Computed properties of Y6Pt3AlGa2 (C2)

This crystal was derived from Y2PtAl (Amm2) by replacing 66.7% of the Al by Ga in an ordered pattern.

r2SCAN: meta-GGA DFT, gave the structure
HSE06: hybrid DFT, relaxed for itself
PBEsol: plane-wave DFT, relaxed for itself
PET-OMat-S: machine-learned potential, relaxed for itself

Computing times, on virtual CPUs of a shared Intel Xeon server
Method | k-points | One run
r2SCAN | 6×5×5 | 3.1 min on 2 CPUs
PBEsol | 6×5×5 | 3.1 min on 1 CPU
HSE06 | 6×5×5 | 2.4 min on 12 CPUs
PET-OMat-S | n/a | under 1 s on 1 CPU
One run is the wall time to compute the 12-atom cell from scratch, at fixed geometry with those k-points, plus any analysis of its bands, orbitals and charges, which differs between methods.

HSE06 tends to make a metal's bands too wide and its moments too large, so a GGA is often nearer to measurement. The density of states is a broadened average over interpolated bands, and can be 20% or more from the value at the Fermi level itself.

The crystal is monoclinic (C2). Its primitive cell in POSCAR format:
Y6Pt3AlGa2
1.0
-4.3864 -3.834 0
4.3889 -1.9197 5.4721
-4.3889 1.9197 5.4721
Ga Al Y Pt
2 1 6 3
Direct
0.8181 0.5897 0.269
0.5153 0.9357 0.923
0.1667 0.2556 0.589
0.0052 0.9907 0.9978
0.3281 0.6644 0.324
0.6667 0.3307 0.664
0.8274 0.874 0.5456
0.1667 0.549 0.8823
0.5059 0.2123 0.2074
0.0051 0.2789 0.2832
0.3282 0.9498 0.6122
0.6667 0.6083 0.9416

At 0 K, r2SCAN finds no imaginary vibration at the zone centre.

Property | r2SCAN | HSE06 | PBEsol | PET-OMat-S
Formation energy (eV/atom) | −0.998 | −1.023 | −0.901 | −0.913
Volume per atom (Å³) | 23.03 | 23.10 | 22.27 | 23.20
Bulk modulus (GPa) | n/a | n/a | 87 | 78
Density of states within 0.4 eV of E_F (states/eV per atom) | 0.73 | 0.60 | 0.80 | n/a
Shear modulus (GPa) | n/a | n/a | 29 | 22
Debye temperature from elasticity (K) | n/a | n/a | 227 | 200

It has no band gap in r2SCAN. It has none in HSE06 either.